Ga2AsI (Cm)

The starting structure is that of GaTe (C2/m), with Te replaced by equal parts of As and I in one ordered arrangement.

Method
r2SCAN+D3(BJ): meta-GGA DFT (our DFT code), gave the structure
rVV10: plane-wave DFT (our DFT code), relaxed for itself

Computing times, on virtual CPUs of a shared Intel Xeon (Granite Rapids) server
Method | k-points | One run
r2SCAN+D3(BJ) (our DFT code) | 8×8×3 | 2.2 min on 8 CPUs
r2SCAN+D3(BJ) (VASP) | 8×8×3 | not given
rVV10 (our DFT code) | 8×8×3 | 2.9 min on 4 CPUs
r2SCAN (our DFT code) | 8×8×3 | 5.2 min on 2 CPUs
One run is the wall time to compute the 12-atom cell from scratch, at fixed geometry with those k-points, plus any analysis of its bands, orbitals and charges, which differs between methods.

The formation energy's elemental references include the I2 molecule. The density of states is a broadened average over interpolated bands, and can be 20% or more from the value at the Fermi level itself.

Structure
The crystal is monoclinic (Cm). Its primitive cell in fractional coordinates:
a, b, c = 3.985, 8.275, 11.583 Å; α, β, γ = 111.29°, 90°, 103.93°
Ga 0.1432 0.2865 0.4274
Ga 0.7505 0.5009 0.4466
Ga 0.2946 0.5893 0.2551
Ga 0.7745 0.549 0.6771
Ga 0.6045 0.2089 0.1352
Ga 0.4521 0.9041 0.967
As 0.1636 0.3271 0.0683
As 0.8705 0.7409 0.3705
As 0.5584 0.1169 0.3165
I 0.8238 0.6476 0.9517
I 0.1327 0.2655 0.6592
I 0.4316 0.8633 0.7255

Properties
Property | Method and value
Formation energy (eV/atom) | r2SCAN+D3(BJ) gives −0.261, rVV10 gives −0.285
Volume per atom (Å³) | r2SCAN+D3(BJ) gives 28.65, rVV10 gives 29.68
Density of states within 0.4 eV of E_F (states/eV per atom) | r2SCAN+D3(BJ) gives 0.14, rVV10 gives 0.19

It has no band gap in r2SCAN+D3(BJ), and the states at the Fermi level are mainly As p, Ga s and Ga p.